Computed properties of SrMnSi (P4/nmm)

SrMnSi was derived from CaMnSi (P4/nmm) by replacing Ca by Sr.

Method
Structure relaxed by PBEsol in the program VASP. Also run on that structure: r2SCAN (VASP) and LDA (GPAW).

Computing times, on virtual CPUs of a shared Intel Xeon server
Method | k-points | One run
PBEsol (VASP) | 9×9×5 | not given
LDA (GPAW) | 9×9×5 | 1.9 min on 4 CPUs
r2SCAN (VASP) | 9×9×5 | not given
One run is the wall time to compute the 6-atom cell from scratch, at fixed geometry with those k-points, plus any analysis of its bands, orbitals and charges, which differs between methods.

The formation energy's elemental references include antiferromagnetic fcc Mn. The density of states is a broadened average over interpolated bands, and can be 20% or more from the value at the Fermi level itself. Bulk SrMnSi was computed with parallel spins. At its relaxed geometry under PBEsol, the lower of two antiparallel starts ends within 15 meV per magnetic atom, so the true order is left open.

Properties
Method | Formation energy (eV/atom) | Spin moment per atom (μB) | Volume per atom (Å³) | Density of states at E_F (states/eV per atom)
PBEsol | −0.313 | 0.67 | 23.16 | 0.71
r2SCAN | n/a | 0.77 | n/a | 0.52
LDA | n/a | 0.62 | n/a | 0.79

It has no band gap in PBEsol, and the states at the Fermi level are mainly Mn d. The machine-learned potential MACE-MPA-0 has no result, as it relaxes the crystal to another structure.

Structure
The crystal is tetragonal, P4/nmm (No. 129, origin choice 1), with a = 3.931 Å, c = 8.991 Å. Its sites are Si 2c (1/2, 0, 0.142); Sr 2c (0, 1/2, 0.308); Mn 2a (0, 0, 0).